Relaxed structures: InB4P5

One point defect at a time was put into InB4P5: P vacancy (next to 3 B); In-on-P antisite (next to 3 B); P interstitial. The perfect cell has 30 atoms. Its lattice was held, and the atoms relaxed.

InB4P5 (Cm), relaxed in r2SCAN:
{"group": "Cm", "cell": {"a": 5.871, "b": 17.185, "c": 3.341, "beta": 124.67}, "sites": [["B", "4b", 0.0074, 0.2079, 0.0074], ["B", "4b", 0.4996, 0.1102, 0.9996], ["In", "2a", 0.0088, 0, 0.0087], ["P", "2a", 0.1481, 0.5, 0.1481], ["P", "4b", 0.2663, 0.2996, 0.2663], ["P", "4b", 0.2733, 0.1213, 0.2733]]}

InB4P5 (Cm), relaxed in PBEsol:
{"group": "Cm", "cell": {"a": 5.8, "b": 17.287, "c": 3.273, "beta": 124.32}, "sites": [["B", "4b", 0.4924, 0.2915, 0.9925], ["B", "4b", 0.4982, 0.1113, 0.9984], ["In", "2a", 0.4836, 0.5, 0.9834], ["P", "2a", 0.3638, 0, 0.8632], ["P", "4b", 0.2275, 0.3773, 0.7275], ["P", "4b", 0.2332, 0.2008, 0.7333]]}

A neutral P vacancy (next to 3 B) in InB4P5 (Cm), 30-atom cell, relaxed in r2SCAN:
29
Lattice="3.3414 0 -4.8289 -6.6808 0 -4.8276 1.6707 8.5926 -2.4145" pbc="T T T"
P -1.656 6.414 -10.829
B -3.312 3.523 -9.69
B -3.292 6.664 -9.72
B -0.042 6.651 -9.707
P -2.908 8.532 -8.892
P -0.575 8.568 -8.824
P -3.346 2.029 -8.425
P -3.319 5.101 -8.438
P -0.008 5.065 -8.419
B -4.94 1.792 -7.323
B 1.678 4.945 -7.257
In 1.452 8.51 -7.317
B -1.91 1.749 -7.169
B -1.672 5.049 -7.229
In -4.766 8.513 -7.245
P -4.99 3.38 -6.052
P 1.684 3.342 -6.022
P -1.692 3.404 -6.012
P 1.666 6.47 -5.964
P -1.696 6.672 -6.009
B -3.344 3.593 -4.966
B -0.023 6.656 -4.892
B 0.002 3.463 -4.831
P 0.042 8.483 -4.04
In -3.366 1.723 -3.574
P -0.013 5.071 -3.619
P 0.063 1.934 -3.528
B 1.665 4.959 -2.48
B -1.443 1.715 -2.36

A neutral P vacancy (next to 3 B) in InB4P5 (Cm), 30-atom cell, relaxed in PBEsol:
29
Lattice="3.2747 0 -4.7913 -6.5448 0 -4.7882 1.6373 8.6437 -2.3956" pbc="T T T"
P -1.623 6.441 -10.737
B -3.234 6.699 -9.629
B -0.027 6.693 -9.622
P -2.855 8.583 -8.834
P -0.554 8.615 -8.772
P -3.273 2.053 -8.355
P -3.252 5.128 -8.368
P -0.002 5.102 -8.356
B -4.846 1.807 -7.251
B 1.644 4.966 -7.199
B -1.632 5.066 -7.174
In -4.673 8.562 -7.152
In 1.428 8.556 -7.232
B -1.853 1.76 -7.095
P -4.894 3.403 -6.005
P -1.643 3.428 -5.971
P 1.645 3.363 -5.975
P -1.659 6.696 -5.979
P 1.633 6.49 -5.918
B -3.271 3.632 -4.926
B -0.025 6.689 -4.852
B 0.003 3.493 -4.794
B 3.298 3.55 -4.825
P 0.041 8.531 -4.031
In -3.298 1.748 -3.584
P -0.015 5.101 -3.593
P 0.057 1.962 -3.508
B 1.629 4.982 -2.459
B -1.422 1.725 -2.327

A neutral In-on-P antisite (next to 3 B) in InB4P5 (Cm), 30-atom cell, relaxed in r2SCAN:
30
Lattice="3.3414 0 -4.8289 -6.6808 0 -4.8276 1.6707 8.5926 -2.4145" pbc="T T T"
P -1.677 6.48 -10.772
B -0.006 6.673 -9.703
B -3.344 3.619 -9.603
P -3.265 8.571 -8.993
P -3.348 5.168 -8.37
P -0.024 5.15 -8.377
P -3.361 2.116 -8.343
In -1.552 8.498 -7.263
B -1.67 5.015 -7.216
B 1.651 4.984 -7.211
In 1.606 8.591 -7.203
B -1.944 1.946 -7.073
P -1.55 0.094 -6.752
P -5.033 3.477 -5.988
P 1.689 3.42 -5.915
P -1.741 3.479 -5.934
P -1.665 6.461 -5.927
P 1.641 6.484 -5.943
B -3.408 3.768 -4.93
B 3.324 6.692 -4.871
B -0.031 3.545 -4.771
B -0.011 6.678 -4.825
In -6.544 0 -4.738
P 0.066 8.555 -4.031
P -0.026 5.133 -3.552
P -0.003 2.052 -3.465
In -3.323 2.101 -3.431
B 1.67 1.887 -2.433
B 1.635 5.022 -2.421
B -1.468 1.825 -2.216

A neutral In-on-P antisite (next to 3 B) in InB4P5 (Cm), 30-atom cell, relaxed in PBEsol:
30
Lattice="3.2747 0 -4.7913 -6.5448 0 -4.7882 1.6373 8.6437 -2.3956" pbc="T T T"
In -1.501 8.64 -11.863
P -1.638 6.494 -10.69
B -0.005 6.692 -9.607
B -3.267 3.648 -9.528
P -3.198 8.624 -8.957
P -3.277 2.142 -8.281
P -3.274 5.196 -8.303
P -0.018 5.186 -8.304
B -1.63 5.035 -7.161
B 1.619 5.005 -7.151
In -1.526 8.535 -7.173
In 1.545 8.642 -7.123
B -1.883 1.955 -6.996
P -1.535 0.085 -6.744
P 1.653 3.447 -5.864
P -4.929 3.498 -5.944
P -1.691 3.509 -5.887
P -1.634 6.477 -5.874
P 1.61 6.51 -5.896
B -3.329 3.818 -4.893
B -0.011 6.714 -4.777
B 3.261 6.723 -4.825
B -0.028 3.58 -4.734
P 0.042 8.616 -4.035
P -0.025 5.164 -3.523
In -3.258 2.144 -3.434
P -0.006 2.081 -3.443
B 1.643 1.904 -2.406
B 1.604 5.037 -2.407
B -1.443 1.843 -2.183

A neutral P interstitial in InB4P5 (Cm), 30-atom cell, relaxed in r2SCAN:
31
Lattice="3.3414 0 -4.8289 -6.6808 0 -4.8276 1.6707 8.5926 -2.4145" pbc="T T T"
P -1.627 6.42 -10.725
B -3.242 6.677 -9.596
B 0.008 6.264 -9.526
P -3.418 2.239 -8.428
P -0.027 4.869 -8.272
P -3.309 5.164 -8.308
P 0.031 7.649 -8.205
B -1.781 2.138 -7.263
In -4.806 8.573 -7.255
P -2.306 0.358 -7.203
B -4.988 4.973 -7.173
B 1.68 4.987 -7.161
B -1.675 4.963 -7.124
In -1.942 8.454 -6.771
P -4.584 0.106 -6.63
P -5.021 3.43 -5.925
P -1.718 3.449 -5.875
P 1.668 3.458 -5.921
P 1.746 6.479 -5.83
P -1.688 6.326 -5.749
B -0.012 3.564 -4.763
B 3.319 3.674 -4.825
B 0.04 6.654 -4.78
In 0.256 0.003 -4.663
B -3.361 3.412 -4.744
P 0.105 8.582 -4.113
P -0.035 2.095 -3.476
P 0.021 5.118 -3.486
P -3.371 2.041 -3.416
B -1.676 1.901 -2.367
B 1.649 1.971 -2.425

A neutral P interstitial in InB4P5 (Cm), 30-atom cell, relaxed in PBEsol:
31
Lattice="3.2747 0 -4.7913 -6.5448 0 -4.7882 1.6373 8.6437 -2.3956" pbc="T T T"
P -1.592 6.443 -10.63
B -3.188 6.674 -9.516
B -0.007 6.306 -9.43
P -3.35 2.273 -8.36
P -0.034 4.893 -8.195
P -3.247 5.186 -8.234
P 0.071 7.661 -8.062
B -1.762 2.152 -7.178
B -4.887 5.001 -7.115
B -1.653 4.996 -7.056
B 1.649 5.007 -7.117
In -4.733 8.627 -7.142
P -2.285 0.365 -7.039
P -4.502 0.101 -6.736
In -1.947 8.498 -6.738
P -4.922 3.463 -5.872
P 1.633 3.479 -5.884
P -1.689 3.49 -5.816
P 1.708 6.478 -5.802
P -1.664 6.369 -5.693
B 3.254 3.708 -4.788
B -3.307 3.438 -4.693
B -0.01 3.605 -4.736
B 0.047 6.681 -4.748
In 0.389 0.005 -4.598
P 0.191 8.63 -4.189
P -0.041 2.138 -3.475
P 0.023 5.149 -3.467
P -3.322 2.04 -3.391
B -1.644 1.922 -2.356
B 1.604 2.021 -2.41
